Mg2Hg5S5Se2 (Cm)

This crystal was modelled from Mg2Cd5S5Se2 (Cm; itself made from CdS by substitution) by replacing Cd by Hg.

How was it computed?
The geometry is from r2SCAN (VASP, 450 eV cutoff) under symmetry constraints. Single-point runs followed with the hybrid HSE06 (VASP). Values from PBEsol (VASP) follow a separate relaxation.

Computing times, on virtual CPUs of a shared Intel Xeon server
Method | k-points | One run
r2SCAN (VASP) | 6×6×2 | 4.6 min on 12 CPUs
PBEsol (VASP) | 6×6×2 | 4.1 min on 2 CPUs
HSE06 (VASP) | 4×4×1 | 6 min on 16 CPUs
One run is the wall time to compute the 14-atom cell from scratch, at fixed geometry with those k-points, plus any analysis of its bands, orbitals and charges, which differs between methods.

Spin-orbit coupling is left out of the properties listed below, though the crystal holds Hg. The formation energy's elemental references include the S8 molecule. Optical values are for the mean permittivity over polarisations, from direct transitions, broadened by 0.1 eV or more, and lack excitons, local fields and phonons. They have a k-mesh of their own (8×8×4), which can leave them a few per cent off. For HSE06 they come from the transitions of r2SCAN, all moved by the difference between the direct gaps, which can jump by a few tenths of an eV where that gap changes its k-point or its bands. The onset of absorption is not the band gap. In tests on known crystals, it was typically 23% too low in PBEsol and 8% too low in r2SCAN, but 9% too high with the hybrid HSE06. In tests on transparent crystals, the index at 589 nm was typically 11% too high in PBEsol and 6% too high in r2SCAN, and 3 or 4% off with the hybrid HSE06.

Where are the atoms?
The crystal is monoclinic (Cm). Its primitive cell in extended XYZ format, in Å:
14
Lattice="6.9297 -2.1015 0.0273 6.9297 2.1015 0.0273 -1.2109 0 12.4864" pbc="T T T"
Mg 12.656 0 12.312
Mg 5.026 0 8.961
S 5.066 0 4.089
S 12.502 0 7.822
S 6.26 0 11.099
S 2.61 0 9.457
S 11.497 0 0.441
Se 1.301 0 1.997
Se 8.771 0 5.869
Hg 7.57 0 3.497
Hg 1.178 0 7.333
Hg 8.825 0 10.809
Hg 3.966 0 1.784
Hg 11.405 0 5.48

What is known of its stability?
At 0 K, the machine-learned potential PET-OMat-S finds no imaginary vibration in a supercell of 56 atoms.

What does the calculation predict?
Property | r2SCAN | HSE06 | PBEsol
Band gap (eV) | 0.39 | 0.92 | 0.03
Formation energy (eV/atom) | −0.603 | n/a | −0.515
Volume per atom (Å³) | 25.99 | n/a | 25.53
Onset of strong absorption (10 per μm), in eV | 2.00 | 2.28 | 1.68
Reflectance at 589 nm (%) | 24.0 | 22.2 | 27.4
Refractive index at 589 nm | 2.82 | 2.71 | 3.01

In r2SCAN the gap is direct; the valence edge is mainly Se p, S p and Hg d; the conduction edge is mainly Hg s and S s.